Relaxed structures: MoNi2Si3

Films of MoNi2Si3 with (11-20) faces were cut to different thicknesses. Each has the bulk's composition, and bare surfaces. Indices refer to the conventional cell of the ordered crystal (R3m). The in-plane lattice was held at the bulk's, and all atoms relaxed.

The (11-20) surface of MoNi2Si3 (R3m), 3.7 Å film, relaxed in r2SCAN:
12
Lattice="7.0674 0.009 0 -1.992 6.1726 0 0 0 14.8709" pbc="T T F"
Ni 5.992 2.987 6.257
Si 3.904 2.298 6.432
Si 5.95 0.605 6.596
Ni 3.674 0.066 6.736
Mo -0.919 5.443 6.716
Si 1.155 4.063 6.771
Si 2.151 0.977 8.1
Ni 2.678 3.153 8.135
Mo 0.077 2.357 8.155
Si 4.954 3.691 8.275
Si 2.908 5.385 8.438
Ni 4.996 6.073 8.613

The (11-20) surface of MoNi2Si3 (R3m), 3.7 Å film, relaxed in PBEsol:
12
Lattice="7.0349 0.0005 0 -1.9902 6.1671 0 0 0 14.8709" pbc="T T F"
Ni 5.964 2.984 6.255
Si 3.866 2.299 6.424
Si 5.929 0.6 6.594
Ni 3.652 0.061 6.725
Mo -0.918 5.43 6.715
Si 1.152 4.045 6.755
Si 2.148 0.962 8.116
Ni 2.657 3.145 8.146
Mo 0.078 2.346 8.156
Si 4.934 3.684 8.277
Si 2.871 5.383 8.447
Ni 4.969 6.067 8.616

The (11-20) surface of MoNi2Si3 (R3m), 5.6 Å film, relaxed in r2SCAN:
18
Lattice="7.0674 0.009 0 -1.992 6.1726 0 0 0 16.7417" pbc="T T F"
Mo -0.857 5.53 6.376
Si 5.928 0.698 6.45
Si 3.904 2.299 6.483
Ni 6.009 3.123 6.53
Ni 3.618 0.053 6.645
Si 1.165 3.991 6.759
Si 2.207 0.647 8.371
Mo 0.186 2.243 8.371
Ni 2.626 3.056 8.371
Si 4.882 3.786 8.371
Si 2.838 5.414 8.371
Ni 5.003 6.024 8.371
Si 1.165 3.991 9.983
Ni 3.618 0.053 10.097
Ni 6.009 3.123 10.212
Si 5.928 0.698 10.292
Si 3.904 2.299 10.259
Mo -0.857 5.53 10.365

The (11-20) surface of MoNi2Si3 (R3m), 5.6 Å film, relaxed in PBEsol:
18
Lattice="7.0349 0.0005 0 -1.9902 6.1671 0 0 0 16.7417" pbc="T T F"
Si 5.912 0.693 6.447
Mo -0.862 5.52 6.397
Si 3.859 2.296 6.49
Ni 5.975 3.105 6.52
Ni 3.603 0.048 6.635
Si 1.152 3.985 6.772
Si 2.216 0.66 8.371
Mo 0.18 2.231 8.371
Ni 2.612 3.055 8.371
Si 4.876 3.77 8.371
Si 2.812 5.411 8.371
Ni 4.976 6.003 8.371
Si 1.152 3.985 9.97
Ni 3.603 0.048 10.107
Ni 5.975 3.105 10.222
Si 5.912 0.693 10.295
Si 3.859 2.296 10.252
Mo -0.862 5.52 10.345

The (11-20) surface of MoNi2Si3 (R3m), 7.5 Å film, relaxed in r2SCAN:
24
Lattice="7.0674 0.009 0 -1.992 6.1726 0 0 0 18.6126" pbc="T T F"
Si 3.904 2.331 6.417
Si 5.956 0.708 6.494
Ni 6.038 3.115 6.465
Mo -0.838 5.553 6.519
Ni 3.656 0.083 6.622
Si 1.199 4.005 6.72
Mo 0.18 2.258 8.326
Ni 2.624 3.082 8.331
Si 4.879 3.801 8.275
Si 2.288 0.707 8.37
Si 2.746 5.403 8.403
Ni 4.889 6.052 8.481
Ni 5.885 2.965 10.132
Si 3.742 2.317 10.209
Si 1.292 3.793 10.243
Si 5.875 0.715 10.337
Mo -0.816 5.344 10.287
Ni 1.628 6.169 10.282
Si 2.195 0.919 11.893
Ni 2.66 3.169 11.991
Ni 7.034 0.029 12.148
Mo 0.158 2.467 12.093
Si 4.96 3.794 12.118
Si 2.908 5.417 12.196

The (11-20) surface of MoNi2Si3 (R3m), 7.5 Å film, relaxed in PBEsol:
24
Lattice="7.0349 0.0005 0 -1.9902 6.1671 0 0 0 18.6126" pbc="T T F"
Si 3.86 2.329 6.418
Ni 6.007 3.094 6.446
Si 5.938 0.695 6.499
Mo -0.841 5.537 6.546
Ni 3.636 0.08 6.622
Si 1.191 3.996 6.718
Mo 0.177 2.255 8.322
Ni 2.609 3.08 8.324
Si 4.87 3.794 8.264
Si 2.281 0.709 8.384
Si 2.717 5.398 8.413
Ni 4.857 6.04 8.491
Ni 5.852 2.956 10.122
Si 3.712 2.314 10.199
Si 1.286 3.792 10.229
Si 5.865 0.711 10.349
Mo -0.818 5.339 10.291
Ni 1.614 6.164 10.288
Si 2.186 0.913 11.894
Ni 2.641 3.163 11.99
Mo 0.154 2.454 12.067
Si 4.943 3.778 12.114
Ni 7.002 0.01 12.166
Si 2.865 5.412 12.194
